Relaxed structures: In2Ga2P3As

The outermost plane of As on both faces of a (11-20) film of In2Ga2P3As was replaced by N or Sb. The film has 40 atoms in its cell. They relaxed, at the in-plane lattice that an earlier step gave it.

A (11-20) film of In2Ga2P3As, about 10 Å thick (on the ordered crystal's own axes), relaxed in PBEsol:
40
Lattice="13.3385 0 0 0 6.9633 0 0 0 21.0412" pbc="T T F"
As 7.79 3.27 6.019
P 4.133 5.955 6.13
P 0.602 3.42 6.525
P 10.892 5.859 6.578
In 6.52 5.412 6.673
In 3.017 3.87 6.874
Ga 9.899 3.817 7.065
Ga 13.05 5.44 7.195
In 6.804 2.39 8.307
P 4.245 2.332 8.425
In 3.35 6.929 8.37
As 7.726 6.941 8.389
Ga 13.313 2.359 8.548
Ga 10.192 6.941 8.548
P 0.767 0.055 8.575
P 10.912 2.294 8.581
In 3.324 3.446 10.521
P 0.74 3.486 10.521
As 7.72 3.452 10.521
Ga 10.186 3.503 10.521
Ga 0.015 5.816 10.521
P 4.176 5.833 10.521
In 6.714 5.846 10.521
P 10.94 5.812 10.521
P 0.767 0.055 12.466
P 10.912 2.294 12.46
Ga 13.313 2.359 12.494
Ga 10.192 6.941 12.493
P 4.245 2.332 12.616
In 6.804 2.39 12.735
In 3.35 6.929 12.671
As 7.726 6.941 12.652
Ga 13.05 5.44 13.846
Ga 9.899 3.817 13.976
In 3.017 3.87 14.167
In 6.52 5.412 14.368
P 0.602 3.42 14.516
P 10.892 5.859 14.463
P 4.133 5.955 14.911
As 7.79 3.27 15.022

A (11-20) film of In2Ga2P3As, about 10 Å thick (on the ordered crystal's own axes), relaxed in r2SCAN:
40
Lattice="13.3385 0 0 0 6.9633 0 0 0 21.0412" pbc="T T F"
As 7.798 3.27 5.996
P 4.131 5.962 6.1
P 0.599 3.417 6.511
In 6.53 5.427 6.617
P 10.897 5.86 6.566
In 3.023 3.86 6.82
Ga 9.911 3.811 7.025
Ga 13.056 5.447 7.156
In 6.811 2.382 8.288
P 4.245 2.346 8.41
In 3.354 6.937 8.352
As 7.72 6.927 8.377
Ga 13.308 2.352 8.535
Ga 10.183 6.945 8.533
P 0.763 0.044 8.565
P 10.905 2.301 8.571
As 7.714 3.438 10.521
P 0.734 3.479 10.521
In 3.324 3.452 10.521
Ga 10.175 3.502 10.521
Ga 0.006 5.814 10.521
P 4.175 5.844 10.521
In 6.717 5.839 10.521
P 10.929 5.818 10.521
P 0.763 0.044 12.476
P 10.905 2.301 12.47
Ga 13.308 2.352 12.506
Ga 10.183 6.945 12.508
P 4.245 2.346 12.631
In 3.354 6.937 12.689
As 7.72 6.927 12.664
In 6.811 2.382 12.753
Ga 13.056 5.447 13.885
Ga 9.911 3.811 14.016
In 3.023 3.86 14.221
In 6.53 5.427 14.424
P 0.599 3.417 14.53
P 10.897 5.86 14.475
P 4.131 5.962 14.941
As 7.798 3.27 15.045

A (11-20) film of In2Ga2P3As, about 10 Å thick (on the ordered crystal's own axes), with N for the outermost As, relaxed in PBEsol:
40
Lattice="13.3385 0 0 0 6.9633 0 0 0 22.0028" pbc="T T F"
P 4.247 5.848 6.622
P 0.597 3.389 6.994
P 10.816 5.813 7.073
N 7.856 3.645 7.329
In 6.597 5.3 7.296
In 3.01 3.826 7.363
Ga 9.661 3.878 7.677
Ga 12.989 5.384 7.661
In 6.875 2.432 8.784
In 3.368 6.895 8.828
As 7.759 0.038 8.86
P 4.293 2.3 8.881
P 0.753 0.015 9.02
P 10.862 2.303 9.039
Ga 13.28 2.333 9.013
Ga 10.212 6.944 9.046
P 0.748 3.436 11.001
In 3.358 3.398 11.001
As 7.709 3.517 11.001
Ga 10.176 3.49 11.001
Ga 0.04 5.783 11.001
P 4.172 5.81 11.001
P 10.964 5.795 11.001
In 6.721 5.922 11.001
P 0.753 0.015 12.983
P 10.862 2.303 12.964
Ga 13.28 2.333 12.99
Ga 10.212 6.944 12.957
As 7.759 0.038 13.143
P 4.293 2.3 13.122
In 6.875 2.432 13.219
In 3.368 6.895 13.175
Ga 9.661 3.878 14.326
Ga 12.989 5.384 14.341
In 3.01 3.826 14.64
N 7.856 3.645 14.674
In 6.597 5.3 14.707
P 10.816 5.813 14.93
P 0.597 3.389 15.009
P 4.247 5.848 15.381

A (11-20) film of In2Ga2P3As, about 10 Å thick (on the ordered crystal's own axes), with N for the outermost As, relaxed in r2SCAN:
40
Lattice="13.3385 0 0 0 6.9633 0 0 0 22.0028" pbc="T T F"
P 4.249 5.852 6.591
P 0.592 3.387 6.979
P 10.819 5.813 7.059
In 6.611 5.304 7.244
N 7.866 3.647 7.317
In 3.014 3.816 7.308
Ga 9.674 3.865 7.636
Ga 12.995 5.393 7.621
As 7.748 0.033 8.847
In 6.881 2.433 8.77
In 3.374 6.902 8.81
P 4.291 2.315 8.865
P 0.75 0.004 9.01
P 10.858 2.304 9.032
Ga 13.277 2.326 9
Ga 10.198 6.945 9.03
P 0.741 3.43 11.001
In 3.356 3.404 11.001
As 7.705 3.51 11.001
Ga 10.166 3.487 11.001
Ga 0.028 5.783 11.001
P 4.171 5.82 11.001
P 10.951 5.801 11.001
In 6.726 5.92 11.001
P 0.75 0.004 12.993
P 10.858 2.304 12.97
Ga 13.277 2.326 13.002
Ga 10.198 6.945 12.973
P 4.291 2.315 13.137
As 7.748 0.033 13.156
In 6.881 2.433 13.233
In 3.374 6.902 13.193
Ga 9.674 3.865 14.367
Ga 12.995 5.393 14.382
N 7.866 3.647 14.686
In 3.014 3.816 14.694
In 6.611 5.304 14.758
P 10.819 5.813 14.943
P 0.592 3.387 15.024
P 4.249 5.852 15.412

A (11-20) film of In2Ga2P3As, about 10 Å thick (on the ordered crystal's own axes), with Sb for the outermost As, relaxed in PBEsol:
40
Lattice="13.3385 0 0 0 6.9633 0 0 0 22.0028" pbc="T T F"
Sb 7.777 3.169 6.249
P 4.092 5.987 6.607
P 0.599 3.431 7.012
In 6.495 5.453 7.094
P 10.912 5.874 7.051
In 3.015 3.884 7.355
Ga 9.987 3.79 7.493
Ga 13.065 5.46 7.678
In 6.788 2.374 8.78
P 4.233 2.344 8.912
In 3.345 6.941 8.86
As 7.716 6.916 8.867
Ga 13.319 2.366 9.035
Ga 10.187 6.939 9.022
P 0.77 0.067 9.068
P 10.923 2.291 9.072
As 7.719 3.424 11.001
P 0.739 3.502 11.001
In 3.316 3.463 11.001
Ga 10.183 3.506 11.001
Ga 0.004 5.824 11.001
P 4.181 5.842 11.001
In 6.717 5.819 11.001
P 10.93 5.814 11.001
P 0.77 0.067 12.935
P 10.923 2.291 12.931
Ga 13.319 2.366 12.968
Ga 10.187 6.939 12.98
P 4.233 2.344 13.091
In 3.345 6.941 13.143
As 7.716 6.916 13.136
In 6.788 2.374 13.223
Ga 13.065 5.46 14.324
Ga 9.987 3.79 14.51
In 3.015 3.884 14.647
In 6.495 5.453 14.908
P 0.599 3.431 14.991
P 10.912 5.874 14.951
P 4.092 5.987 15.396
Sb 7.777 3.169 15.753

A (11-20) film of In2Ga2P3As, about 10 Å thick (on the ordered crystal's own axes), with Sb for the outermost As, relaxed in r2SCAN:
40
Lattice="13.3385 0 0 0 6.9633 0 0 0 22.0028" pbc="T T F"
Sb 7.783 3.166 6.215
P 4.089 5.994 6.578
P 0.597 3.428 6.998
In 6.504 5.47 7.036
P 10.917 5.877 7.041
In 3.021 3.874 7.302
Ga 10 3.784 7.452
Ga 13.072 5.467 7.641
In 6.796 2.364 8.76
In 3.349 6.95 8.842
P 4.234 2.358 8.897
As 7.71 6.9 8.855
Ga 13.314 2.359 9.023
Ga 10.179 6.943 9.009
P 0.766 0.057 9.058
P 10.916 2.299 9.062
As 7.712 3.41 11.001
P 0.733 3.494 11.001
In 3.317 3.467 11.001
Ga 10.172 3.506 11.001
In 6.718 5.811 11.001
P 10.92 5.82 11.001
Ga 13.335 5.823 11.001
P 4.178 5.853 11.001
P 0.766 0.057 12.945
P 10.916 2.299 12.941
Ga 13.314 2.359 12.979
Ga 10.179 6.943 12.994
P 4.234 2.358 13.106
As 7.71 6.9 13.147
In 6.796 2.364 13.243
In 3.349 6.95 13.161
Ga 13.072 5.467 14.362
Ga 10 3.784 14.55
In 3.021 3.874 14.7
P 0.597 3.428 15.005
In 6.504 5.47 14.967
P 10.917 5.877 14.962
P 4.089 5.994 15.425
Sb 7.783 3.166 15.788
